Orthorhombic Pt3AlPb2I2 from first principles

This crystal was built from Pd3AlPb2I2 (Imm2; itself made from Pd5AlI2 by substitution) by replacing Pd by Pt.

Method
We optimised the atoms and lattice with plane-wave rev-vdW-DF2 in VASP, keeping the symmetry.

Computing times, on virtual CPUs of a shared server
Method | k-points | One run
rev-vdW-DF2 (VASP) | 9×9×9 | 2.2 min on 8 CPUs
r2SCAN+rVV10 (VASP) | 9×9×9 | 6.3 min on 4 CPUs
One run is the wall time to compute the 8-atom cell from scratch, at fixed geometry with those k-points, plus any analysis of its bands, orbitals and charges, which differs between methods.

A machine-learned potential finds that this structure, once disturbed, distorts and gains at least 127 meV per atom. The density of states is a broadened average over interpolated bands, and can be 20% or more from the value at the Fermi level itself. The formation energy's elemental references include the I2 molecule.

Structure
Orthorhombic, Imm2 (No. 44), with a = 3.981 Å, b = 4.526 Å, c = 23.397 Å
Al 2a (0, 0, 0.4729)
Pt 2b (0, 1/2, 0.0543), 2b (1/2, 0, 0.4031), 2b (0, 1/2, 0.4154)
I 2a (0, 0, 0.2179), 2a (0, 0, 0.8264)
Pb 2b (1/2, 0, 0.1158), 2a (0, 0, 0.9942)

Properties
Method | Formation energy (eV/atom) | Volume per atom (Å³) | Density of states at E_F (states/eV per atom)
rev-vdW-DF2 | −0.230 | 26.35 | 0.39

It has no band gap in rev-vdW-DF2.